Relaxed structures: WSe2

In WSe2, every Se atom was replaced by S or Te. Each began in the structure of WSe2, and the atoms and the lattice relaxed within its symmetry.

WSe2 (P63/mmc), relaxed in rev-vdW-DF2 (Quantum ESPRESSO):
{"group": "P6_3/mmc", "cell": {"a": 3.301, "c": 13.164}, "sites": [["Se", "4f", "1/3", "2/3", 0.6226], ["W", "2c", "1/3", "2/3", 0.25]]}
